Relaxed structures: MnFePdNi

In MnFePdNi, every Pd atom was replaced by Co or Pt. Each began in the structure of MnFePdNi, and the atoms and the lattice relaxed within its symmetry.

MnFePdNi (P4mm), spin-polarized, relaxed in r2SCAN (VASP):
{"group": "P4mm", "cell": {"a": 2.74, "c": 6.974}, "sites": [["Fe", "1a", 0, 0, 0.5185], ["Mn", "1a", 0, 0, 0.9814], ["Ni", "1b", 0.5, 0.5, 0.7434], ["Pd", "1b", 0.5, 0.5, 0.2567]]}

MnFePdNi (P4mm), spin-polarized, relaxed in PBEsol (Quantum ESPRESSO):
{"group": "P4mm", "cell": {"a": 2.68, "c": 6.966}, "sites": [["Fe", "1a", 0, 0, 0.5186], ["Mn", "1a", 0, 0, 0.9811], ["Ni", "1b", 0.5, 0.5, 0.7455], ["Pd", "1b", 0.5, 0.5, 0.2548]]}

MnFePdNi (P4mm), spin-polarized, relaxed in LDA (GPAW) (doubtful):
{"group": "P4mm", "cell": {"a": 2.533, "c": 7.161}, "sites": [["Fe", "1a", 0, 0, 0.5167], ["Mn", "1a", 0, 0, 0.9837], ["Ni", "1b", 0.5, 0.5, 0.7517], ["Pd", "1b", 0.5, 0.5, 0.2479]]}

MnFePdNi (P4mm), spin-polarized, relaxed in revTPSS (VASP):
{"group": "P4mm", "cell": {"a": 2.686, "c": 6.959}, "sites": [["Fe", "1a", 0, 0, 0.5183], ["Mn", "1a", 0, 0, 0.9813], ["Ni", "1b", 0.5, 0.5, 0.7456], ["Pd", "1b", 0.5, 0.5, 0.2547]]}

MnFePtNi (P4mm), spin-polarized, relaxed in r2SCAN (VASP) (doubtful: two programs disagree under PBEsol):
{"group": "P4mm", "cell": {"a": 2.767, "c": 6.897}, "sites": [["Fe", "1a", 0, 0, 0.5182], ["Mn", "1a", 0, 0, 0.9824], ["Ni", "1b", 0.5, 0.5, 0.7415], ["Pt", "1b", 0.5, 0.5, 0.2578]]}

MnFePtNi (P4mm), spin-polarized, relaxed in LDA (GPAW) (doubtful):
{"group": "P4mm", "cell": {"a": 2.562, "c": 7.076}, "sites": [["Fe", "1a", 0, 0, 0.5182], ["Mn", "1a", 0, 0, 0.9839], ["Ni", "1b", 0.5, 0.5, 0.7524], ["Pt", "1b", 0.5, 0.5, 0.2456]]}

MnFePtNi (P4mm), spin-polarized, relaxed in revTPSS (VASP):
{"group": "P4mm", "cell": {"a": 2.689, "c": 6.985}, "sites": [["Fe", "1a", 0, 0, 0.5184], ["Mn", "1a", 0, 0, 0.981], ["Ni", "1b", 0.5, 0.5, 0.7458], ["Pt", "1b", 0.5, 0.5, 0.2548]]}
